Monoclinic Y2Al3S6 from first principles

This crystal was derived from Sc5S6 (C2/m) by replacing Sc by Al, then replacing 40% of the Al by Y in an ordered pattern.

Structure relaxed by r2SCAN in the program VASP. Relaxed separately: PBEsol (VASP) and the machine-learned potential PET-MAD-S 1.6.

Computing times, on virtual CPUs of a shared Intel Xeon server
Method | k-points | One run
r2SCAN (VASP) | 6×6×5 | 4.6 min on 2 CPUs
PBEsol (VASP) | 6×6×5 | 4.1 min on 1 CPU
TASK (VASP) | 6×6×5 | 5.1 min on 2 CPUs
LAK (VASP) | 6×6×5 | 8 min on 2 CPUs
PET-MAD-S 1.6 | n/a | under 1 s on 1 CPU
One run is the wall time to compute the 11-atom cell from scratch, at fixed geometry with those k-points, plus any analysis of its bands, orbitals and charges, which differs between methods.

A machine-learned potential finds that this structure, once disturbed, distorts and gains at least 21 meV per atom. The formation energy's elemental references include the S8 molecule. The density of states is a broadened average over interpolated bands, and can be 20% or more from the value at the Fermi level itself.

data_Y2Al3S6
_symmetry_space_group_name_H-M 'C2'
_symmetry_Int_Tables_number 5
_cell_length_a 6.484
_cell_length_b 10.857
_cell_length_c 6.682
_cell_angle_alpha 90
_cell_angle_beta 107.07
_cell_angle_gamma 90
loop_
_atom_site_label
_atom_site_fract_x
_atom_site_fract_y
_atom_site_fract_z
S1 0.1907 0.5102 0.2053
S2 0.2459 0.1912 0.2381
S3 0.2504 0.8134 0.2173
Y1 0 0.9985 0
Al1 0 0.3371 0
Al2 0 0.6699 0
Y2 0 0.1265 0.5
Al3 0 0.8386 0.5

Property | Method and value
Formation energy (eV/atom) | r2SCAN gives −1.398, PBEsol gives −1.281, PET-MAD-S 1.6 gives −1.451
Volume per atom (Å³) | r2SCAN gives 20.44, PBEsol gives 19.78, PET-MAD-S 1.6 gives 20.53
Bulk modulus (GPa) | PET-MAD-S 1.6 gives 55
Density of states within 0.4 eV of E_F (states/eV per atom) | r2SCAN gives 0.32, PBEsol gives 0.33

It has no band gap in r2SCAN, and the states at the Fermi level are mainly Y d.

At 0 K, PET-MAD-S 1.6 finds no imaginary vibration at the zone centre.